Orthorhombic Mn2CoNi5 from first principles

The starting structure is that of MnNi3 (Pm-3m), with 1/6 of the Ni replaced by Co in one ordered arrangement.

Structure relaxed by PBEsol in the program VASP. Also run on that structure: SCAN (VASP) and revPBE (Quantum ESPRESSO). Relaxed separately: the machine-learned potential PET-OMat-S.

Computing times, on virtual CPUs of a shared server
Method | k-points | One run
PBEsol (VASP) | 10×10×5 | not given
revPBE (Quantum ESPRESSO) | 10×10×5 | 6.5 min on 12 CPUs
SCAN (VASP) | 10×10×5 | not given
PET-OMat-S | n/a | under 1 s on 1 CPU
One run is the wall time to compute the 8-atom cell from scratch, at fixed geometry with those k-points, plus any analysis of its bands, orbitals and charges, which differs between methods.

The density of states is a broadened average over interpolated bands, and can be 20% or more from the value at the Fermi level itself. The formation energy's elemental references include antiferromagnetic fcc Mn. The spins were started parallel, and another order may lie lower.

Property | Method and value
Formation energy (eV/atom) | PBEsol gives −0.054, PET-OMat-S gives −0.088
Spin moment per atom (μB) | PBEsol gives 1.13, SCAN gives 1.52, revPBE gives 1.21
Volume per atom (Å³) | PBEsol gives 10.67, PET-OMat-S gives 11.23
Bulk modulus (GPa) | PET-OMat-S gives 169
Density of states at E_F (states/eV per atom) | PBEsol gives 1.20, SCAN gives 0.47, revPBE gives 1.10

It has no band gap in PBEsol, and the states at the Fermi level are mainly Ni d, Mn d and Co d.

At 0 K, PET-OMat-S finds no imaginary vibration in a supercell of 32 atoms.

data_Mn2CoNi5
_symmetry_space_group_name_H-M 'Pmmm'
_symmetry_Int_Tables_number 47
_cell_length_a 3.475
_cell_length_b 3.533
_cell_length_c 6.952
_cell_angle_alpha 90
_cell_angle_beta 90
_cell_angle_gamma 90
loop_
_atom_site_label
_atom_site_fract_x
_atom_site_fract_y
_atom_site_fract_z
Mn1 0 0 0.2469
Co1 0.5 0 0
Ni1 0.5 0.5 0.2497
Ni2 0 0.5 0
Ni3 0 0.5 0.5
Ni4 0.5 0 0.5